Relaxed structures: InAu2SnBi

Films of InAu2SnBi were cut with (001) or (110) faces. Each has the bulk's composition, and bare surfaces. Indices refer to the conventional cell of the ordered crystal (C2/m). The in-plane lattice was held at the bulk's, and all atoms relaxed.

InAu2SnBi (C2/m), relaxed in r2SCAN (our DFT code):
{"group": "C2/m", "cell": {"a": 13.953, "b": 4.454, "c": 10.335, "beta": 127.94}, "sites": [["Au", "4i", 0.0918, 0, 0.2949], ["Au", "4i", 0.2225, 0, 0.8719], ["Bi", "4i", 0.0369, 0.5, 0.6796], ["In", "4i", 0.1258, 0, 0.0456], ["Sn", "4i", 0.2374, 0.5, 0.3583]]}

InAu2SnBi (C2/m), relaxed in SOGGA (VASP):
{"group": "C2/m", "cell": {"a": 13.715, "b": 4.364, "c": 10.377, "beta": 129.02}, "sites": [["Au", "4i", 0.0917, 0, 0.2898], ["Au", "4i", 0.219, 0, 0.8767], ["Bi", "4i", 0.0341, 0.5, 0.6778], ["In", "4i", 0.1276, 0, 0.0518], ["Sn", "4i", 0.2488, 0.5, 0.3628]]}

The (001) surface of InAu2SnBi (C2/m), 8.1 Å film, relaxed in r2SCAN (our DFT code):
10
Lattice="4.4546 0 0 -2.2273 6.9737 0 0 0 18.8889" pbc="T T F"
Sn 0 0.447 6.573
Bi 2.227 4.269 6.625
Au 0 5.966 7.528
Au 0 2.893 7.923
In 2.227 1.436 8.802
In 0 4.725 10.087
Au 2.227 3.268 10.966
Au 2.227 0.195 11.361
Bi 0 1.892 12.264
Sn 2.227 5.713 12.316

The (001) surface of InAu2SnBi (C2/m), 8.1 Å film, relaxed in PBEsol (our DFT code):
10
Lattice="4.3824 0 0 -2.1912 6.9088 0 0 0 18.8889" pbc="T T F"
Sn 0 0.447 6.562
Bi 2.191 4.122 6.679
Au 0 5.854 7.437
Au 0 2.812 8.069
In 2.191 1.292 8.847
In 0 4.812 10.042
Au 2.191 3.291 10.82
Au 2.191 0.249 11.452
Bi 0 1.981 12.21
Sn 2.191 5.656 12.327

The (001) surface of InAu2SnBi (C2/m), 8.1 Å film, relaxed in SOGGA (VASP) (doubtful: this method may have relaxed the cell to another structure than the given one):
10
Lattice="4.3595 0 0 -2.1798 6.855 0 0 0 18.8889" pbc="T T F"
Sn 0 0.451 6.585
Bi 2.18 3.877 6.957
Au 0 5.704 7.252
Au 0 2.586 8.564
In 2.18 1.006 8.927
In 0 5.05 9.962
Au 2.18 3.471 10.325
Au 2.18 0.352 11.637
Bi 0 2.18 11.932
Sn 2.18 5.605 12.304
